Computed properties of ZrMoN2 (P-6m2)

The starting structure is that of NbN (P6_3/mmc), with Nb replaced by equal parts of Zr and Mo in one ordered arrangement.

How was it computed?
The geometry is from PBEsol (Quantum ESPRESSO, 80 Ry cutoff) under symmetry constraints. Values from the machine-learned potential PET-OMat-S follow a separate relaxation.

Computing times, on virtual CPUs of a shared server
Method | k-points | One run
PBEsol (Quantum ESPRESSO) | 14×14×7 | 38 s on 4 CPUs
PET-OMat-S | n/a | under 1 s on 1 CPU
One run is the wall time to compute the 4-atom cell from scratch, at fixed geometry with those k-points, plus any analysis of its bands, orbitals and charges, which differs between methods.

The density of states is a broadened average over interpolated bands, and can be 20% or more from the value at the Fermi level itself. The Fermi velocity is from interpolated bands, which at times puts it 10 to 20% too low.

Where are the atoms?
data_ZrMoN2
_symmetry_space_group_name_H-M 'P-6m2'
_symmetry_Int_Tables_number 187
_cell_length_a 2.978
_cell_length_b 2.978
_cell_length_c 5.579
_cell_angle_alpha 90
_cell_angle_beta 90
_cell_angle_gamma 120
loop_
_atom_site_label
_atom_site_fract_x
_atom_site_fract_y
_atom_site_fract_z
N1 0 0 0.2715
Zr1 0.3333 0.6667 0
Mo1 0.6667 0.3333 0.5

What does the calculation predict?
Property | PBEsol | PET-OMat-S
Formation energy (eV/atom) | −1.075 | −0.902
Volume per atom (Å³) | 10.71 | 10.95
Bulk modulus (GPa) | n/a | 265
Density of states at E_F (states/eV per atom) | 0.53 | n/a
Highest phonon at Γ (cm⁻¹) | 543 | 558
Mean Fermi velocity (10⁵ m/s) | 2.6 | n/a

It has no band gap in PBEsol, and the states at the Fermi level are mainly Zr d and Mo d.

What is known of its stability?
At 0 K, PBEsol finds no imaginary vibration at the zone centre.